Relaxed structures: InGaS3

In InGaS3, a fraction x of the Ga atoms was replaced by Al. Every composition used one cell of 10 atoms with 2 of these sites, and the atoms and the lattice relaxed.

InGaS3 (R3c), relaxed in PBEsol (VASP):
{"group": "R3c", "cell": {"a": 6.356, "c": 17.022}, "sites": [["Ga", "6a", 0, 0, 0.1449], ["In", "6a", 0, 0, 0.359], ["S", "18b", 0.023, 0.3817, 0.4154]]}

InGaS3 (R3c), relaxed in r2SCAN (GPAW):
{"group": "R3c", "cell": {"a": 6.386, "c": 17.139}, "sites": [["Ga", "6a", 0, 0, 0.3543], ["In", "6a", 0, 0, 0.1424], ["S", "18b", 0.0456, 0.3547, 0.9178]]}

InGaS3 (R3c), relaxed in PBE+D3 (CP2K):
{"group": "R3c", "cell": {"a": 6.422, "c": 17.131}, "sites": [["Ga", "6a", 0, 0, 0.1423], ["In", "6a", 0, 0, 0.3603], ["S", "18b", 0.023, 0.3812, 0.4158]]}

In2AlGaS6 (R3), relaxed in PBEsol (VASP):
{"group": "R3", "cell": {"a": 6.328, "c": 16.917}, "sites": [["Al", "3a", 0, 0, 0.1508], ["Ga", "3a", 0, 0, 0.6456], ["In", "3a", 0, 0, 0.3615], ["In", "3a", 0, 0, 0.8567], ["S", "9b", 0.0153, 0.3813, 0.4145], ["S", "9b", 0.0249, 0.7167, 0.2473]]}

In2AlGaS6 (R3), relaxed in PBE+D3 (CP2K):
{"group": "R3", "cell": {"a": 6.384, "c": 16.99}, "sites": [["Al", "3a", 0, 0, 0.8498], ["Ga", "3a", 0, 0, 0.3579], ["In", "3a", 0, 0, 0.1433], ["In", "3a", 0, 0, 0.6359], ["S", "9b", 0.0478, 0.3462, 0.9186], ["S", "9b", 0.0501, 0.6902, 0.4191]]}
